Ti3Pd4 (I4/mmm)

The starting structure is a calculated one from the Alexandria database (agm005533782).

The geometry is from r2SCAN (our DFT code, 500 eV cutoff) under symmetry constraints. Single-point runs followed with the hybrid HSE06 (our DFT code). Values from PBEsol (our DFT code) and the machine-learned potential PET-OMAD-S follow a separate relaxation.

Computing times, on virtual CPUs of a shared AMD EPYC server
Method | k-points | One run
r2SCAN (our DFT code) | 12×12×12 | 83 s on 1 CPU
r2SCAN (VASP) | 12×12×12 | not given
PBEsol (our DFT code) | 12×12×12 | 50 s on 1 CPU
r2SCAN+SOC (our DFT code) | 12×12×12 | 2.3 min on 2 CPUs
MS-PBEl (VASP) | 12×12×12 | not given
HSE06 (our DFT code) | 11×11×11 | 91 s on 16 CPUs
PET-OMAD-S | n/a | under 1 s on 1 CPU
One run is the wall time to compute the 7-atom cell from scratch, at fixed geometry with those k-points, plus any analysis of its bands, orbitals and charges, which differs between methods.

HSE06 tends to make a metal's bands too wide and its moments too large, so a GGA is often nearer to measurement. The density of states is a broadened average over interpolated bands, and can be 20% or more from the value at the Fermi level itself.

data_Ti3Pd4
_symmetry_space_group_name_H-M 'I4/mmm'
_symmetry_Int_Tables_number 139
_cell_length_a 3.242
_cell_length_b 3.242
_cell_length_c 20.667
_cell_angle_alpha 90
_cell_angle_beta 90
_cell_angle_gamma 90
loop_
_atom_site_label
_atom_site_fract_x
_atom_site_fract_y
_atom_site_fract_z
Ti1 0 0 0
Ti2 0 0 0.2934
Pd1 0 0 0.1469
Pd2 0 0 0.4337

Property | Method and value
Formation energy (eV/atom) | r2SCAN gives −0.589, PBEsol gives −0.577, PET-OMAD-S gives −0.590
Volume per atom (Å³) | r2SCAN gives 15.52, PBEsol gives 15.16, PET-OMAD-S gives 15.15
Density of states at E_F (states/eV per atom) | r2SCAN gives 0.91, HSE06 gives 0.60, PBEsol gives 0.96
Highest phonon at Γ (cm⁻¹) | PBEsol gives 268, PET-OMAD-S gives 269

It has no band gap in r2SCAN. It has none in HSE06 either.

At 0 K, PBEsol finds it unstable against strain.